Relaxed structures: InAlNSb

In InAlNSb, one N atom in 7 was replaced by C, O or Si. All runs used one cell of 28 atoms, in which the atoms and the lattice relaxed.

C substituting for N in InAlNSb (R3m), 1 in 7, relaxed in LDA (VASP):
{"group": "R3", "cell": {"a": 10.109, "c": 19.733}, "sites": [["Al", "3a", 0, 0, 0.4498], ["Al", "9b", 0.0489, 0.2389, 0.1214], ["Al", "9b", 0.1446, 0.7143, 0.4539], ["C", "3a", 0, 0, 0.5475], ["In", "3a", 0, 0, 0.911], ["In", "9b", 0.0468, 0.2339, 0.5765], ["In", "9b", 0.1427, 0.7154, 0.91], ["N", "9b", 0.0477, 0.237, 0.2149], ["N", "9b", 0.1446, 0.7141, 0.5476], ["Sb", "3a", 0, 0, 0.0536], ["Sb", "9b", 0.0484, 0.2408, 0.7199], ["Sb", "9b", 0.1397, 0.7139, 0.0518]]}

O substituting for N in InAlNSb (R3m), 1 in 7, relaxed in LDA (VASP):
{"group": "R3", "cell": {"a": 10.256, "c": 19.441}, "sites": [["Al", "3a", 0, 0, 0.1154], ["Al", "9b", 0.0454, 0.8081, 0.7856], ["Al", "9b", 0.1424, 0.4308, 0.1188], ["In", "3a", 0, 0, 0.6622], ["In", "9b", 0.0447, 0.8088, 0.3273], ["In", "9b", 0.1322, 0.4145, 0.6627], ["N", "9b", 0.0426, 0.8094, 0.6905], ["N", "9b", 0.1438, 0.4344, 0.0237], ["O", "3a", 0, 0, 0.0238], ["Sb", "3a", 0, 0, 0.5188], ["Sb", "9b", 0.0485, 0.8113, 0.1827], ["Sb", "9b", 0.1424, 0.43, 0.5185]]}

Si substituting for N in InAlNSb (R3m), 1 in 7, relaxed in LDA (VASP):
{"group": "R3", "cell": {"a": 10.291, "c": 19.796}, "sites": [["Al", "3a", 0, 0, 0.286], ["Al", "9b", 0.0459, 0.8122, 0.9276], ["Al", "9b", 0.1435, 0.4322, 0.2578], ["In", "3a", 0, 0, 0.803], ["In", "9b", 0.0434, 0.8041, 0.4703], ["In", "9b", 0.1212, 0.4014, 0.802], ["N", "9b", 0.0437, 0.8164, 0.8341], ["N", "9b", 0.1454, 0.4401, 0.1645], ["Sb", "3a", 0, 0, 0.6598], ["Sb", "9b", 0.0516, 0.7966, 0.3297], ["Sb", "9b", 0.1368, 0.4236, 0.6589], ["Si", "3a", 0, 0, 0.1667]]}
